Relaxed structures: VNbO4

Films of VNbO4 with (100) faces were cut to different thicknesses. Each has the bulk's composition, and bare surfaces. The in-plane lattice was held at the bulk's, and all atoms relaxed.

VNbO4 (P-421m), spin-polarized, relaxed in PBEsol (Quantum ESPRESSO):
{"group": "P-42_1m", "cell": {"a": 4.68, "c": 5.892}, "sites": [["Nb", "2c", 0, 0.5, 0.1385], ["O", "4e", 0.1971, 0.6971, 0.8727], ["O", "4e", 0.2068, 0.7068, 0.376], ["V", "2c", 0, 0.5, 0.6154]]}

The (100) surface of VNbO4 (P-421m), 4.7 Å film, spin-polarized, relaxed in PBEsol (Quantum ESPRESSO):
12
Lattice="4.6798 0 0 0 5.8923 0 0 0 17.2753" pbc="T T F"
O 2.893 0.776 6.409
O 3.217 3.64 6.495
Nb 2.611 5.112 7.401
V 2.519 2.207 7.602
O 1.361 3.673 8.233
O 1.439 0.72 8.423
O 3.779 5.172 8.852
O 3.701 2.22 9.043
V 0.179 3.685 9.673
Nb 0.271 0.78 9.874
O 0.877 2.253 10.78
O 0.553 5.117 10.866

The (100) surface of VNbO4 (P-421m), 7.0 Å film, spin-polarized, relaxed in PBEsol (Quantum ESPRESSO):
18
Lattice="4.6798 0 0 0 5.8923 0 0 0 19.6153" pbc="T T F"
O 2.869 3.673 6.446
O 2.908 0.746 6.52
V 2.306 2.234 7.504
Nb 2.457 5.129 7.547
O 1.21 0.728 8.276
O 1.209 3.643 8.308
O 3.552 2.27 8.842
O 3.699 5.122 8.928
Nb 0 0.938 9.808
V 0 3.521 9.808
O 0.981 5.122 10.687
O 1.127 2.27 10.773
O 3.47 0.728 11.339
O 3.471 3.643 11.308
V 2.373 2.234 12.111
Nb 2.223 5.129 12.069
O 1.772 0.746 13.095
O 1.811 3.673 13.17

The (100) surface of VNbO4 (P-421m), 9.4 Å film, spin-polarized, relaxed in PBEsol (Quantum ESPRESSO):
24
Lattice="4.6798 0 0 0 5.8923 0 0 0 21.9552" pbc="T T F"
O 2.888 0.757 6.432
O 3.065 3.655 6.474
V 2.432 2.212 7.546
Nb 2.551 5.127 7.478
O 1.318 0.728 8.314
O 1.328 3.654 8.25
O 3.701 2.205 8.858
O 3.79 5.148 8.884
V 0.087 3.622 9.745
Nb 0.129 0.849 9.863
O 1.097 2.236 10.744
O 1.013 5.15 10.682
O 3.437 3.656 11.211
O 3.353 0.742 11.274
Nb 2.469 5.044 12.092
V 2.427 2.27 12.211
O 1.45 0.745 13.071
O 1.361 3.687 13.097
O 3.658 5.164 13.642
O 3.668 2.239 13.705
V 0.093 3.681 14.409
Nb 0.211 0.765 14.477
O 0.725 2.237 15.481
O 0.548 5.136 15.523
